Relaxed structures: Au2InSn2Sb

In Au2InSn2Sb, every In atom was replaced by Ga or Pd. Each began in the structure of Au2InSn2Sb, and the atoms and the lattice relaxed within its symmetry.

Au2PdSn2Sb (P-4m2), held on the lattice of Au2InSn2Sb, relaxed in PBEsol (GPAW):
{"group": "P-4m2", "cell": {"a": 4.703, "c": 6.688}, "sites": [["Au", "2g", 0, 0.5, 0.2438], ["Pd", "1a", 0, 0, 0], ["Sb", "1d", 0, 0, 0.5], ["Sn", "1b", 0.5, 0.5, 0], ["Sn", "1c", 0.5, 0.5, 0.5]]}
